Trigonal PbV5Ge6 from first principles

This crystal was built from SnSi5Ge6 (P3m1; itself made from SiGe by substitution) by replacing Sn by Pb, then replacing Si by V.

The geometry is from PBE (VASP, 500 eV cutoff) under symmetry constraints.

Computing times, on virtual CPUs of a shared server
Method | k-points | One run
PBE (VASP) | 9×9×2 | 4.9 min on 12 CPUs
One run is the wall time to compute the 12-atom cell from scratch, at fixed geometry with those k-points, plus any analysis of its bands, orbitals and charges, which differs between methods.

An atom moved by 0.9 Å as the cell relaxed, so its bonds may not be those that it was built with. The cell's proportions changed by 31% as it relaxed. A machine-learned potential finds that this structure, once disturbed, distorts and gains at least 395 meV per atom. The density of states is a broadened average over interpolated bands, and can be 20% or more from the value at the Fermi level itself. The spins were started parallel, and another order may lie lower. A review of the runs doubts the volume per atom, density of states, spin moment per atom and formation energy, as the cell's symmetry or starting geometry may have kept it from a lower structure.

The crystal is trigonal (P3m1). Its primitive cell in extended XYZ format, in Å:
12
Lattice="0 3.705 2.1391 0 -3.705 2.1391 16.4087 0 0" pbc="T T T"
V 11.915 -1.235 2.139
V 14.396 1.235 2.139
V 5.083 -1.235 2.139
V 0.309 -1.235 2.139
V 2.971 1.235 2.139
Ge 14.313 -1.235 2.139
Ge 0.462 1.235 2.139
Ge 7.506 -1.235 2.139
Ge 11.862 1.235 2.139
Ge 2.719 -1.235 2.139
Ge 5.53 1.235 2.139
Pb 9.081 1.235 2.139

Property | PBE
Formation energy (eV/atom) | 0.394
Spin moment per atom (μB) | 0.32
Volume per atom (Å³) | 21.67
Density of states within 0.4 eV of E_F (states/eV per atom) | 0.95

It has no band gap in PBE, and the states at the Fermi level are mainly V d. The machine-learned potential MACE-MPA-0 has no result, as it relaxes the crystal to another structure.

In PBE it is unstable against its elements.